Computed properties of CrFe3PtNi (Pm)

This crystal was derived from MnFe3PdNi (Pm; itself made from Fe2Ni by substitution) by replacing Pd by Pt, then replacing Mn by Cr.

The geometry is from PBEsol (VASP, 500 eV cutoff) under symmetry constraints. Values from the machine-learned potential MACE-MPA-0 follow a separate relaxation.

Computing times, on virtual CPUs of a shared Intel Xeon server
Method | k-points | One run
PBEsol (VASP) | 9×13×6 | 3.3 min on 8 CPUs
LAK (VASP) | 9×13×6 | 63 min on 8 CPUs
MACE-MPA-0 | n/a | under 1 s on 1 CPU
One run is the wall time to compute the 6-atom cell from scratch, at fixed geometry with those k-points, plus any analysis of its bands, orbitals and charges, which differs between methods.

The spins were started parallel, and another order may lie lower.

The crystal is monoclinic, Pm (No. 6), with a = 4.192 Å, b = 2.746 Å, c = 6.198 Å, β = 99.1°. Its sites are Cr 1b (0.218, 1/2, 0.342); Fe 1b (0.792, 1/2, 0.660), 1a (0.728, 0, 0.344), 1a (0.278, 0, 0.653); Ni 1a (0.991, 0, 0.998); Pt 1b (0.492, 1/2, 0.003).

Property | Method and value
Formation energy (eV/atom) | MACE-MPA-0 gives 0.027
Volume per atom (Å³) | MACE-MPA-0 gives 12.46
Bulk modulus (GPa) | MACE-MPA-0 gives 155

At 0 K, MACE-MPA-0 finds no imaginary vibration in a supercell of 24 atoms. In PBEsol it is unstable against its elements.